Relaxed structures: WMoS2Te2

In WMoS2Te2, one Mo atom in 4 (10-fold site) was replaced by Sc, Fe or Re. All runs used one cell of 24 atoms, in which the atoms and the lattice relaxed.

WMoS2Te2 (Pmm2), relaxed in r2SCAN+rVV10 (VASP):
{"group": "Pmm2", "cell": {"a": 3.36, "b": 13.605, "c": 5.77}, "sites": [["Mo", "1b", 0, 0.5, 0.3933], ["Mo", "1d", 0.5, 0.5, 0.8643], ["S", "2g", 0, 0.1123, 0.286], ["S", "2g", 0, 0.3881, 0.7138], ["Te", "2h", 0.5, 0.1363, 0.7894], ["Te", "2h", 0.5, 0.3641, 0.2107], ["W", "1a", 0, 0, 0.6063], ["W", "1c", 0.5, 0, 0.1362]]}

WMoS2Te2 (Pmm2), relaxed in rev-vdW-DF2 (VASP):
{"group": "Pmm2", "cell": {"a": 3.356, "b": 13.493, "c": 5.748}, "sites": [["Mo", "1b", 0, 0.5, 0.3936], ["Mo", "1d", 0.5, 0.5, 0.8661], ["S", "2g", 0, 0.1142, 0.2847], ["S", "2g", 0, 0.3864, 0.7151], ["Te", "2h", 0.5, 0.1393, 0.7879], ["Te", "2h", 0.5, 0.3614, 0.2122], ["W", "1a", 0, 0, 0.6064], ["W", "1c", 0.5, 0, 0.1341]]}

Sc substituting for Mo (10-fold site) in WMoS2Te2 (Pmm2), 1 in 4, relaxed in r2SCAN+rVV10 (VASP):
{"group": "Amm2", "cell": {"a": 13.735, "b": 6.604, "c": 11.792}, "sites": [["Mo", "2b", 0.5, 0, 0.7073], ["Mo", "4e", 0.5, 0.2479, 0.4344], ["S", "4c", 0.1112, 0, 0.6415], ["S", "4c", 0.1115, 0, 0.1411], ["S", "4c", 0.3851, 0, 0.361], ["S", "4c", 0.39, 0, 0.8615], ["Sc", "2b", 0.5, 0, 0.203], ["Te", "8f", 0.1344, 0.2499, 0.3929], ["Te", "8f", 0.3565, 0.2359, 0.6021], ["W", "2a", 0, 0, 0.299], ["W", "2a", 0, 0, 0.7994], ["W", "4d", 0, 0.2499, 0.566]]}

Sc substituting for Mo (10-fold site) in WMoS2Te2 (Pmm2), 1 in 4, relaxed in rev-vdW-DF2 (VASP):
{"group": "Amm2", "cell": {"a": 13.611, "b": 6.595, "c": 11.729}, "sites": [["Mo", "2b", 0.5, 0, 0.7062], ["Mo", "4e", 0.5, 0.2482, 0.4351], ["S", "4c", 0.1131, 0, 0.6414], ["S", "4c", 0.1134, 0, 0.1408], ["S", "4c", 0.3836, 0, 0.3613], ["S", "4c", 0.3881, 0, 0.8613], ["Sc", "2b", 0.5, 0, 0.2022], ["Te", "8f", 0.1377, 0.2499, 0.3926], ["Te", "8f", 0.354, 0.2381, 0.603], ["W", "2a", 0, 0, 0.2995], ["W", "2a", 0, 0, 0.8], ["W", "4d", 0, 0.2499, 0.5651]]}

Fe substituting for Mo (10-fold site) in WMoS2Te2 (Pmm2), 1 in 4, relaxed in r2SCAN+rVV10 (VASP):
{"group": "Amm2", "cell": {"a": 13.424, "b": 6.675, "c": 11.696}, "sites": [["Fe", "2b", 0.5, 0, 0.2089], ["Mo", "2b", 0.5, 0, 0.6912], ["Mo", "4e", 0.5, 0.2495, 0.413], ["S", "4c", 0.114, 0, 0.1524], ["S", "4c", 0.1144, 0, 0.6522], ["S", "4c", 0.3843, 0, 0.8436], ["S", "4c", 0.3861, 0, 0.345], ["Te", "8f", 0.137, 0.25, 0.9042], ["Te", "8f", 0.3731, 0.2326, 0.0984], ["W", "2a", 0, 0, 0.3109], ["W", "2a", 0, 0, 0.8106], ["W", "4d", 0, 0.25, 0.5779]]}

Fe substituting for Mo (10-fold site) in WMoS2Te2 (Pmm2), 1 in 4, relaxed in rev-vdW-DF2 (VASP):
{"group": "Amm2", "cell": {"a": 13.309, "b": 6.67, "c": 11.652}, "sites": [["Fe", "2b", 0.5, 0, 0.2081], ["Mo", "2b", 0.5, 0, 0.6905], ["Mo", "4e", 0.5, 0.2489, 0.4129], ["S", "4c", 0.116, 0, 0.1527], ["S", "4c", 0.1165, 0, 0.6525], ["S", "4c", 0.3825, 0, 0.8435], ["S", "4c", 0.3839, 0, 0.3445], ["Te", "8f", 0.14, 0.25, 0.9044], ["Te", "8f", 0.3705, 0.2335, 0.0982], ["W", "2a", 0, 0, 0.3118], ["W", "2a", 0, 0, 0.8115], ["W", "4d", 0, 0.2499, 0.5778]]}

Re substituting for Mo (10-fold site) in WMoS2Te2 (Pmm2), 1 in 4, relaxed in r2SCAN+rVV10 (VASP):
{"group": "Amm2", "cell": {"a": 13.563, "b": 6.695, "c": 11.615}, "sites": [["Mo", "2b", 0.5, 0, 0.6949], ["Mo", "4e", 0.5, 0.2438, 0.4225], ["Re", "2b", 0.5, 0, 0.2057], ["S", "4c", 0.1128, 0, 0.1465], ["S", "4c", 0.113, 0, 0.6463], ["S", "4c", 0.3827, 0, 0.3548], ["S", "4c", 0.3871, 0, 0.8527], ["Te", "8f", 0.1361, 0.2498, 0.8982], ["Te", "8f", 0.3677, 0.2452, 0.1015], ["W", "2a", 0, 0, 0.3059], ["W", "2a", 0, 0, 0.8055], ["W", "4d", 0, 0.2499, 0.5718]]}

Re substituting for Mo (10-fold site) in WMoS2Te2 (Pmm2), 1 in 4, relaxed in rev-vdW-DF2 (VASP):
{"group": "Amm2", "cell": {"a": 13.455, "b": 6.684, "c": 11.562}, "sites": [["Mo", "2b", 0.5, 0, 0.3057], ["Mo", "4e", 0.5, 0.2439, 0.5769], ["Re", "2b", 0.5, 0, 0.7947], ["S", "4c", 0.1147, 0, 0.8536], ["S", "4c", 0.115, 0, 0.3538], ["S", "4c", 0.3806, 0, 0.6449], ["S", "4c", 0.3854, 0, 0.1472], ["Te", "8f", 0.1392, 0.2497, 0.1021], ["Te", "8f", 0.3646, 0.2458, 0.8984], ["W", "2a", 0, 0, 0.194], ["W", "2a", 0, 0, 0.6934], ["W", "4d", 0, 0.2498, 0.4288]]}
